Relaxed structures: BaMoSbO6

In BaMoSbO6, every Sb atom was replaced by P, As or Bi. Each began in the structure of BaMoSbO6, and the atoms and the lattice relaxed within its symmetry.

BaMoSbO6 (P312), relaxed in PBEsol+U (VASP):
{"group": "P312", "cell": {"a": 5.383, "c": 5.574}, "sites": [["Ba", "1a", 0, 0, 0], ["Mo", "1d", "1/3", "2/3", 0.5], ["O", "6l", 0.0095, 0.4017, 0.701], ["Sb", "1f", "2/3", "1/3", 0.5]]}

BaMoSbO6 (P312), relaxed in rMS-RPBEl (VASP):
{"group": "P312", "cell": {"a": 5.425, "c": 5.753}, "sites": [["Ba", "1a", 0, 0, 0], ["Mo", "1d", "1/3", "2/3", 0.5], ["O", "6l", 0.01, 0.4067, 0.6969], ["Sb", "1f", "2/3", "1/3", 0.5]]}

BaMoSbO6 (P312), relaxed in HSE06 (our DFT code):
{"group": "P312", "cell": {"a": 5.354, "c": 5.649}, "sites": [["Ba", "1a", 0, 0, 0], ["Mo", "1d", "1/3", "2/3", 0.5], ["O", "6l", 0.0075, 0.4063, 0.6968], ["Sb", "1f", "2/3", "1/3", 0.5]]}

BaMoPO6 (P312), spin-polarized, not the ground state, relaxed in PBEsol+U (VASP):
{"group": "P312", "cell": {"a": 5.005, "c": 5.626}, "sites": [["Ba", "1a", 0, 0, 0], ["Mo", "1d", "1/3", "2/3", 0.5], ["O", "6l", 0.4112, 0.0357, 0.6802], ["P", "1f", "2/3", "1/3", 0.5]]}

BaMoPO6 (P312), spin-polarized, not the ground state, relaxed in rMS-RPBEl (VASP):
{"group": "P312", "cell": {"a": 5.047, "c": 5.751}, "sites": [["Ba", "1a", 0, 0, 0], ["Mo", "1d", "1/3", "2/3", 0.5], ["O", "6l", 0.4143, 0.0349, 0.6772], ["P", "1f", "2/3", "1/3", 0.5]]}

BaMoPO6 (P312), spin-polarized, not the ground state, relaxed in HSE06 (our DFT code):
{"group": "P312", "cell": {"a": 4.984, "c": 5.675}, "sites": [["Ba", "1a", 0, 0, 0], ["Mo", "1d", "1/3", "2/3", 0.5], ["O", "6l", 0.4141, 0.0348, 0.6769], ["P", "1f", "2/3", "1/3", 0.5]]}

BaMoAsO6 (P312), spin-polarized, relaxed in PBEsol+U (VASP):
{"group": "P312", "cell": {"a": 5.164, "c": 5.632}, "sites": [["As", "1f", "2/3", "1/3", 0.5], ["Ba", "1a", 0, 0, 0], ["Mo", "1d", "1/3", "2/3", 0.5], ["O", "6l", 0.4063, 0.0155, 0.6922]]}

BaMoAsO6 (P312), spin-polarized, relaxed in rMS-RPBEl (VASP):
{"group": "P312", "cell": {"a": 5.216, "c": 5.773}, "sites": [["As", "1f", "2/3", "1/3", 0.5], ["Ba", "1a", 0, 0, 0], ["Mo", "1d", "1/3", "2/3", 0.5], ["O", "6l", 0.41, 0.0125, 0.6895]]}

BaMoAsO6 (P312), spin-polarized, relaxed in HSE06 (our DFT code):
{"group": "P312", "cell": {"a": 5.136, "c": 5.683}, "sites": [["As", "1f", "2/3", "1/3", 0.5], ["Ba", "1a", 0, 0, 0], ["Mo", "1d", "1/3", "2/3", 0.5], ["O", "6l", 0.4106, 0.0164, 0.6876]]}

BaMoBiO6 (P312), unstable to distortion according to a learned potential, relaxed in PBEsol+U (VASP):
{"group": "P312", "cell": {"a": 5.588, "c": 5.497}, "sites": [["Ba", "1a", 0, 0, 0], ["Bi", "1f", "2/3", "1/3", 0.5], ["Mo", "1d", "1/3", "2/3", 0.5], ["O", "6l", 0.0368, 0.4072, 0.7067]]}

BaMoBiO6 (P312), unstable to distortion according to a learned potential, relaxed in rMS-RPBEl (VASP):
{"group": "P312", "cell": {"a": 5.631, "c": 5.703}, "sites": [["Ba", "1a", 0, 0, 0], ["Bi", "1f", "2/3", "1/3", 0.5], ["Mo", "1d", "1/3", "2/3", 0.5], ["O", "6l", 0.0356, 0.4111, 0.7015]]}

BaMoBiO6 (P312), unstable to distortion according to a learned potential, relaxed in HSE06 (our DFT code):
{"group": "P312", "cell": {"a": 5.552, "c": 5.581}, "sites": [["Ba", "1a", 0, 0, 0], ["Bi", "1f", "2/3", "1/3", 0.5], ["Mo", "1d", "1/3", "2/3", 0.5], ["O", "6l", 0.0333, 0.4127, 0.7022]]}

BaMoBiO6 (P312), held on the lattice of BaMoSbO6, relaxed in PBEsol+U (VASP):
{"group": "P312", "cell": {"a": 5.384, "c": 5.575}, "sites": [["Ba", "1a", 0, 0, 0], ["Bi", "1f", "2/3", "1/3", 0.5], ["Mo", "1d", "1/3", "2/3", 0.5], ["O", "6l", 0.0345, 0.4004, 0.7076]]}

BaMoBiO6 (P312), held on the lattice of BaMoSbO6, relaxed in rMS-RPBEl (VASP):
{"group": "P312", "cell": {"a": 5.425, "c": 5.756}, "sites": [["Ba", "1a", 0, 0, 0], ["Bi", "1f", "2/3", "1/3", 0.5], ["Mo", "1d", "1/3", "2/3", 0.5], ["O", "6l", 0.0325, 0.4028, 0.7026]]}

BaMoBiO6 (P312), held on the lattice of BaMoSbO6, relaxed in HSE06 (our DFT code):
{"group": "P312", "cell": {"a": 5.354, "c": 5.649}, "sites": [["Ba", "1a", 0, 0, 0], ["Bi", "1f", "2/3", "1/3", 0.5], ["Mo", "1d", "1/3", "2/3", 0.5], ["O", "6l", 0.0299, 0.4049, 0.7029]]}
